Ni5AuIn2 (I4/mmm)

This crystal was built from Ni3In (Pm-3m) by replacing 16.7% of the Ni by Co in an ordered pattern, then replacing Co by Au.

Method
We optimised the atoms and lattice with plane-wave PBEsol in our DFT code, keeping the symmetry. We then ran r2SCAN-L (VASP) on the result. For comparison we relaxed it with the hybrid HISS (our DFT code) and the machine-learned potential SevenNet-l3i5.

Computing times, on virtual CPUs of a shared AMD EPYC server
Method | k-points | One run
PBEsol (our DFT code) | 9×9×9 | 72 s on 1 CPU
r2SCAN-L (VASP) | 9×9×9 | not given
r2SCAN (our DFT code) | 9×9×9 | 73 s on 1 CPU
HISS (our DFT code) | 7×7×7 | 1.8 min on 12 CPUs
SevenNet-l3i5 | n/a | under 1 s on 1 CPU
One run is the wall time to compute the 8-atom cell from scratch, at fixed geometry with those k-points, plus any analysis of its bands, orbitals and charges, which differs between methods.

HISS tends to make a metal's bands too wide and its moments too large, so a GGA is often nearer to measurement. HISS is a doubly range-separated hybrid on PBE, with exact exchange only at middle range. r2SCAN-L is an orbital-free form of r2SCAN, which takes the density's Laplacian in place of the kinetic energy density. The density of states is a broadened average over interpolated bands, and can be 20% or more from the value at the Fermi level itself. The spins were started parallel, and another order may lie lower.

Structure
The crystal is tetragonal (I4/mmm). Its primitive cell in POSCAR format:
Ni5AuIn2
1.0
3.5708 0 3.8729
0 3.8729 3.8729
-3.5708 0 3.8729
Au Ni In
1 5 2
Direct
0 0.5 0
0.5 0.5 0.5
0.5 0 0
0 0 0.5
0 0.5 0.5
0.5 0.5 0
0 0 0
0.5 0 0.5

Properties
Property | Method and value
Formation energy (eV/atom) | PBEsol gives −0.063, SevenNet-l3i5 gives −0.053
Spin moment per atom (μB) | PBEsol gives 0.05, HISS gives 0.57, r2SCAN-L gives 0.08
Volume per atom (Å³) | PBEsol gives 13.39, SevenNet-l3i5 gives 14.14
Bulk modulus (GPa) | PBEsol gives 173, SevenNet-l3i5 gives 136
Density of states at E_F (states/eV per atom) | PBEsol gives 0.95, HISS gives 0.23, r2SCAN-L gives 0.79
Shear modulus (GPa) | PBEsol gives 65, SevenNet-l3i5 gives 46
Debye temperature from elasticity (K) | PBEsol gives 339, SevenNet-l3i5 gives 289
Highest phonon at Γ (cm⁻¹) | PBEsol gives 260, SevenNet-l3i5 gives 239

It has no band gap in PBEsol, and the states at the Fermi level are mainly Ni d. It has none in HISS either. The hybrid HSE06 in our DFT code has no result, as its electronic state failed the program's own checks.

Stability
At 0 K, PBEsol finds no imaginary vibration at the zone centre.